Tetragonal Hf4TaSb4 from first principles

Hf4TaSb4 was derived from V5Sb4 (I4/m) by replacing V by Hf, then replacing 20% of the Hf by Ta in an ordered pattern.

The geometry is from r2SCAN (VASP, 450 eV cutoff) under symmetry constraints. Values from PBEsol (VASP) and the machine-learned potential PET-MAD-S 1.6 follow a separate relaxation.

Computing times, on virtual CPUs of a shared Intel Xeon server
Method | k-points | One run
r2SCAN (VASP) | 9×9×9 | not given
r2SCAN (GPAW) | 9×9×9 | 32 min on 8 CPUs
PBEsol (VASP) | 9×9×9 | not given
MS1 (VASP) | 9×9×9 | not given
PET-MAD-S 1.6 | n/a | under 1 s on 1 CPU
One run is the wall time to compute the 9-atom cell from scratch, at fixed geometry with those k-points, plus any analysis of its bands, orbitals and charges, which differs between methods.

The density of states is a broadened average over interpolated bands, and can be 20% or more from the value at the Fermi level itself.

Formation energy (eV/atom): r2SCAN gives −0.471, PBEsol gives −0.439, PET-MAD-S 1.6 gives −0.511
Volume per atom (Å³): r2SCAN gives 24.32, PBEsol gives 23.16, PET-MAD-S 1.6 gives 24.52
Bulk modulus (GPa): PET-MAD-S 1.6 gives 48
Density of states within 0.4 eV of E_F (states/eV per atom): r2SCAN gives 0.71, PBEsol gives 0.73

It has no band gap in r2SCAN, and the states at the Fermi level are mainly Hf d.

At 0 K, PET-MAD-S 1.6 finds no imaginary vibration in a supercell of 18 atoms. Its r2SCAN energy of mixing from Hf5Sb4 and Ta5Sb4 in the I4/m structure is −43 meV/atom.

The crystal is tetragonal (I4/m). Its primitive cell in extended XYZ format, in Å:
9
Lattice="0 0 -3.7842 5.3781 -5.3781 -1.8921 -5.3781 -5.3781 1.8921" pbc="T T T"
Ta 0 0 0
Hf -1.284 -2.004 -1.892
Hf 1.284 -8.753 -1.892
Hf 3.374 -4.094 -3.784
Hf -3.374 -6.662 0
Sb -2.339 -4.734 -1.892
Sb 2.339 -6.023 -1.892
Sb 0.644 -3.04 -3.784
Sb -0.644 -7.717 0